Relaxed structures: Al

In pure Al, one Al atom in 27 was replaced by Si or Zn. All runs used one cell of 27 atoms, in which the atoms and the lattice relaxed.

Si substituting for Al in Al (Fm-3m), 1 in 27, relaxed in r2SCAN (VASP):
{"group": "Fm-3m", "cell": {"a": 11.949}, "sites": [["Al", "24e", 0, 0, 0.3328], ["Al", "32f", 0.1669, 0.1669, 0.3331], ["Al", "48h", 0, 0.1663, 0.1663], ["Si", "4a", 0, 0, 0]]}

Zn substituting for Al in Al (Fm-3m), 1 in 27, relaxed in r2SCAN (VASP):
{"group": "Fm-3m", "cell": {"a": 11.959}, "sites": [["Al", "24e", 0, 0, 0.3332], ["Al", "32f", 0.1667, 0.1667, 0.3333], ["Al", "48h", 0, 0.1663, 0.1663], ["Zn", "4a", 0, 0, 0]]}
